Relaxed structures: Ir4S3OCl4

In Ir4S3OCl4, every Ir atom was replaced by Co, Ru, Rh or Bi. Each began in the structure of Ir4S3OCl4, and the atoms and the lattice relaxed within its symmetry.

Ir4S3OCl4 (P3m1), relaxed in rVV10 (our DFT code):
{"group": "P3m1", "cell": {"a": 6.881, "c": 5.576}, "sites": [["Cl", "1a", 0, 0, 0.7684], ["Cl", "3d", 0.5017, 0.0035, 0.7088], ["Ir", "1b", "1/3", "2/3", 0.0075], ["Ir", "3d", 0.3439, 0.172, 0.006], ["O", "1c", "2/3", "1/3", 0.1645], ["S", "3d", 0.1672, 0.3344, 0.2179]]}

Ir4S3OCl4 (P3m1), relaxed in BEEF-vdW (VASP) (doubtful: it relaxed to a cell whose proportions differ from the given one's by over 8%):
{"group": "P3m1", "cell": {"a": 6.826, "c": 6.076}, "sites": [["Cl", "1a", 0, 0, 0.7847], ["Cl", "3d", 0.501, 0.002, 0.7285], ["Ir", "1b", "1/3", "2/3", 0.0053], ["Ir", "3d", 0.3436, 0.1718, 0.0047], ["O", "1c", "2/3", "1/3", 0.1523], ["S", "3d", 0.1673, 0.3346, 0.1989]]}

Ir4S3OCl4 (P3m1), relaxed in r2SCAN+rVV10 (our DFT code):
{"group": "P3m1", "cell": {"a": 6.755, "c": 5.641}, "sites": [["Cl", "1a", 0, 0, 0.7751], ["Cl", "3d", 0.5015, 0.0031, 0.7173], ["Ir", "1b", "1/3", "2/3", 0.0054], ["Ir", "3d", 0.3439, 0.1719, 0.0043], ["O", "1c", "2/3", "1/3", 0.1579], ["S", "3d", 0.1672, 0.3345, 0.2118]]}

Co4S3OCl4 (P3m1), relaxed in BEEF-vdW (VASP):
{"group": "P3m1", "cell": {"a": 6.427, "c": 6.077}, "sites": [["Cl", "1c", "2/3", "1/3", 0.2101], ["Cl", "3d", 0.1668, 0.3337, 0.2517], ["Co", "1b", "1/3", "2/3", 0.0034], ["Co", "3d", 0.3175, 0.1587, 0.0016], ["O", "1a", 0, 0, 0.8641], ["S", "3d", 0.0036, 0.5018, 0.808]]}

Co4S3OCl4 (P3m1), relaxed in r2SCAN+rVV10 (our DFT code):
{"group": "P3m1", "cell": {"a": 6.336, "c": 5.71}, "sites": [["Cl", "1b", "1/3", "2/3", 0.7801], ["Cl", "3d", 0.3332, 0.1666, 0.7388], ["Co", "1c", "2/3", "1/3", 0.9956], ["Co", "3d", 0.1586, 0.3173, 0.9975], ["O", "1a", 0, 0, 0.1403], ["S", "3d", 0.5018, 0.0037, 0.2045]]}

Ru4S3OCl4 (P3m1), spin-polarized, relaxed in BEEF-vdW (VASP) (doubtful):
{"group": "P3m1", "cell": {"a": 6.863, "c": 5.9}, "sites": [["Cl", "1a", 0, 0, 0.7757], ["Cl", "3d", 0.5018, 0.0037, 0.7256], ["O", "1c", "2/3", "1/3", 0.1423], ["Ru", "1b", "1/3", "2/3", 0.0146], ["Ru", "3d", 0.3485, 0.1743, 0.0154], ["S", "3d", 0.1676, 0.3353, 0.1943]]}

Ru4S3OCl4 (P3m1), spin-polarized, relaxed in r2SCAN+rVV10 (our DFT code) (doubtful):
{"group": "P3m1", "cell": {"a": 6.774, "c": 5.462}, "sites": [["Cl", "1a", 0, 0, 0.7605], ["Cl", "3d", 0.5024, 0.0049, 0.7102], ["O", "1c", "2/3", "1/3", 0.1542], ["Ru", "1b", "1/3", "2/3", 0.0152], ["Ru", "3d", 0.3491, 0.1746, 0.0177], ["S", "3d", 0.1677, 0.3354, 0.2083]]}

Rh4S3OCl4 (P3m1), relaxed in BEEF-vdW (VASP) (doubtful: it relaxed to a cell whose proportions differ from the given one's by over 8%):
{"group": "P3m1", "cell": {"a": 6.741, "c": 6.143}, "sites": [["Cl", "1a", 0, 0, 0.7797], ["Cl", "3d", 0.5005, 0.001, 0.7314], ["O", "1c", "2/3", "1/3", 0.1533], ["Rh", "1b", "1/3", "2/3", 0.002], ["Rh", "3d", 0.3455, 0.1728, 0.0032], ["S", "3d", 0.1675, 0.3351, 0.2]]}

Rh4S3OCl4 (P3m1), relaxed in r2SCAN+rVV10 (our DFT code):
{"group": "P3m1", "cell": {"a": 6.637, "c": 5.754}, "sites": [["Cl", "1c", "2/3", "1/3", 0.2309], ["Cl", "3d", 0.1658, 0.3316, 0.2817], ["O", "1a", 0, 0, 0.8389], ["Rh", "1b", "1/3", "2/3", 0.9976], ["Rh", "3d", 0.3204, 0.1602, 0.9962], ["S", "3d", 0.0015, 0.5008, 0.7869]]}

Bi4S3OCl4 (P3m1), relaxed in BEEF-vdW (VASP):
{"group": "P3m1", "cell": {"a": 8.035, "c": 6.381}, "sites": [["Bi", "1b", "1/3", "2/3", 0.0058], ["Bi", "3d", 0.3495, 0.1747, 0.0101], ["Cl", "1a", 0, 0, 0.7423], ["Cl", "3d", 0.504, 0.0081, 0.7134], ["O", "1c", "2/3", "1/3", 0.1235], ["S", "3d", 0.1698, 0.3396, 0.2321]]}

Bi4S3OCl4 (P3m1), relaxed in r2SCAN+rVV10 (our DFT code):
{"group": "P3m1", "cell": {"a": 7.889, "c": 6.001}, "sites": [["Bi", "1b", "1/3", "2/3", 0.9961], ["Bi", "3d", 0.3166, 0.1583, 0.9878], ["Cl", "1c", "2/3", "1/3", 0.2701], ["Cl", "3d", 0.1607, 0.3214, 0.301], ["O", "1a", 0, 0, 0.869], ["S", "3d", 0.008, 0.504, 0.7533]]}

Co4S3OCl4 (P3m1), held on the lattice of Ir4S3OCl4, spin-polarized, relaxed in rVV10 (our DFT code):
{"group": "P3m1", "cell": {"a": 6.881, "c": 5.577}, "sites": [["Cl", "1b", "1/3", "2/3", 0.2182], ["Cl", "3d", 0.3336, 0.1668, 0.2532], ["Co", "1c", "2/3", "1/3", 0.0039], ["Co", "3d", 0.1592, 0.3184, 0.003], ["O", "1a", 0, 0, 0.869], ["S", "3d", 0.5031, 0.0062, 0.8006]]}

Co4S3OCl4 (P3m1), held on the lattice of Ir4S3OCl4, spin-polarized, relaxed in BEEF-vdW (VASP) (doubtful: it relaxed to a cell whose proportions differ from the given one's by over 8%):
{"group": "P3m1", "cell": {"a": 6.826, "c": 6.077}, "sites": [["Cl", "1c", "2/3", "1/3", 0.1996], ["Cl", "3d", 0.1664, 0.3328, 0.2355], ["Co", "1a", 0, 0, 0.0062], ["Co", "3d", 0.015, 0.5075, 0.0056], ["O", "1b", "1/3", "2/3", 0.8766], ["S", "3d", 0.3272, 0.1636, 0.8186]]}

Co4S3OCl4 (P3m1), held on the lattice of Ir4S3OCl4, spin-polarized, relaxed in r2SCAN+rVV10 (our DFT code) (doubtful):
{"group": "P3m1", "cell": {"a": 6.755, "c": 5.64}, "sites": [["Cl", "1c", "2/3", "1/3", 0.2496], ["Cl", "3d", 0.1715, 0.343, 0.2558], ["Co", "1b", "1/3", "2/3", 0.0113], ["Co", "3d", 0.3147, 0.1573, 0.9857], ["O", "1a", 0, 0, 0.8833], ["S", "3d", 0.0167, 0.5084, 0.7976]]}
